Computed properties of SnTiO2S (Pmm2)

This crystal was modelled from PbTiO2S (Pmm2; itself made from PbTiO3 by substitution) by replacing Pb by Sn.

Our DFT code relaxed the cell in LDA, with our DFT code's soft PAW datasets, plane waves to 420 eV, Gaussian smearing of 0.1 eV. A copy was also relaxed with the machine-learned potential MACE-MPA-0.

Computing times, on virtual CPUs of a shared Intel Xeon (Granite Rapids) server
Method | k-points | One run
LDA (our DFT code) | 11×9×10 | 40 s on 1 CPU
r2SCAN+rVV10 (VASP) | 11×9×10 | not given
MACE-MPA-0 | n/a | under 1 s on 1 CPU
One run is the wall time to compute the 5-atom cell from scratch, at fixed geometry with those k-points, plus any analysis of its bands, orbitals and charges, which differs between methods.

A machine-learned potential finds that this structure, once disturbed, distorts and gains at least 72 meV per atom. The formation energy's elemental references include the S8 molecule.

Property | LDA | MACE-MPA-0
Formation energy (eV/atom) | −1.948 | −1.826
Volume per atom (Å³) | 14.74 | 17.12

It has no band gap in LDA. Local-orbital PBE in the program CP2K has no result, as it relaxes the crystal to another structure. r2SCAN in our DFT code has no result, as it relaxes the crystal to another structure.

At 0 K, MACE-MPA-0 finds it unstable, with imaginary vibration at the zone centre (down to 96i cm⁻¹).

The crystal is orthorhombic (Pmm2). Its primitive cell in POSCAR format:
SnTiO2S
1.0
3.7639 0 0
0 4.8408 0
0 0 4.0461
O S Ti Sn
2 1 1 1
Direct
0 0.5 0.4882
0.5 0.5 0.0058
0.5 0 0.5349
0.5 0.5 0.5755
0 0 0.0858

Ti has 3 O at 1.74 to 1.91 and 2 S at 2.43 Å.